Relaxed structures: InAlPBi

Films of InAlPBi with (11-20) faces were cut to different thicknesses. Each has the bulk's composition, and bare surfaces. Indices refer to the conventional cell of the ordered crystal (R3m). The in-plane lattice was held at the bulk's, and all atoms relaxed.

The (11-20) surface of InAlPBi (R3m), 4.3 Å film, relaxed in PBEsol (GPAW):
8
Lattice="7.4506 -0.0001 0 -2.5021 7.0475 0 0 0 15.1612" pbc="T T F"
Bi 6.091 1.089 6.012
P 0.936 4.474 6.44
Al -0.962 3.468 7.335
In 1.343 6.826 7.273
Al -2.213 6.991 7.826
In 2.594 3.303 7.888
P 2.187 0.95 8.721
Bi 4.84 4.612 9.149

The (11-20) surface of InAlPBi (R3m), 6.5 Å film, relaxed in PBEsol (GPAW):
12
Lattice="7.4506 -0.0001 0 -2.5021 7.0475 0 0 0 17.3224" pbc="T T F"
Bi 6.354 0.859 6.108
P 1.134 4.37 6.394
Al -0.927 3.452 6.932
In 1.299 6.844 6.954
Al -0.094 0.343 8.661
P 2.227 0.953 8.661
In 2.085 3.553 8.661
Bi 4.79 4.623 8.661
Al -0.927 3.452 10.39
In 1.299 6.844 10.368
P 1.134 4.37 10.929
Bi 6.354 0.859 11.214

The (11-20) surface of InAlPBi (R3m), 8.6 Å film, relaxed in PBEsol (GPAW):
16
Lattice="7.4506 -0.0001 0 -2.5021 7.0475 0 0 0 19.4836" pbc="T T F"
Bi 6.319 0.896 5.959
P 1.144 4.368 6.476
Al -0.884 3.386 7.06
In 1.401 6.826 7.105
Al 0.012 0.223 8.377
In 2.183 3.495 8.633
P 2.266 0.908 8.697
Bi 4.88 4.563 8.818
Bi 6.131 1.039 10.665
P 1.014 4.432 10.787
In 0.932 7.019 10.85
Al -1.239 3.747 11.106
In 2.652 3.302 12.379
Al -2.135 6.91 12.423
P 2.395 0.844 13.007
Bi 5.068 4.42 13.525
